Trigonal Hf3SSeTe4 from first principles

The starting structure is that of HfTe2 (P-3m1), with 1/6 of the Te replaced by S and 1/6 of the Te replaced by Se in one ordered arrangement.

Structure relaxed by r2SCAN+D3(BJ) in the program VASP. Also run on that structure: LDA (GPAW). Relaxed separately: rev-vdW-DF2 (VASP).

Computing times, on virtual CPUs of a shared AMD EPYC server
Method | k-points | One run
r2SCAN+D3(BJ) (VASP) | 9×9×2 | not given
r2SCAN+D3(BJ) (GPAW) | 9×9×2 | 2.1 min on 8 CPUs
rev-vdW-DF2 (VASP) | 9×9×2 | not given
LDA (GPAW) | 9×9×2 | 2.8 min on 2 CPUs
MN15-L (VASP) | 9×9×2 | not given
r2SCAN (VASP) | 9×9×2 | not given
HSE06+D3(BJ) (VASP) | 8×8×2 | not given
One run is the wall time to compute the 9-atom cell from scratch, at fixed geometry with those k-points, plus any analysis of its bands, orbitals and charges, which differs between methods. HSE06+D3(BJ) (VASP) takes its exact exchange from every second k-point along each axis.

The formation energy's elemental references include the S8 molecule. The density of states is a broadened average over interpolated bands, and can be 20% or more from the value at the Fermi level itself.

The crystal is trigonal (P3m1). Its primitive cell in JSON:
{"lattice_angstrom": [[3.8688, 0.0, 0.0], [-1.9344, 3.3505, 0.0], [0.0, 0.0, 19.6598]], "species": ["S", "Se", "Te", "Te", "Te", "Te", "Hf", "Hf", "Hf"], "fractional": [[0.3333, 0.6667, 0.0781], [0.6667, 0.3333, 0.5841], [0.6667, 0.3333, 0.2401], [0.3333, 0.6667, 0.4216], [0.3333, 0.6667, 0.7506], [0.6667, 0.3333, 0.9215], [0.0, 0.0, 0.0149], [0.0, 0.0, 0.3309], [0.0, 0.0, 0.6582]]}

Method | Formation energy (eV/atom) | Volume per atom (Å³) | Density of states at E_F (states/eV per atom)
r2SCAN+D3(BJ) | −1.216 | 28.32 | 0.14
rev-vdW-DF2 | −1.045 | 27.70 | 0.25
LDA | n/a | n/a | 0.22

It has no band gap in r2SCAN+D3(BJ), and the states at the Fermi level are mainly Hf d. It has none in HSE06+D3(BJ) either.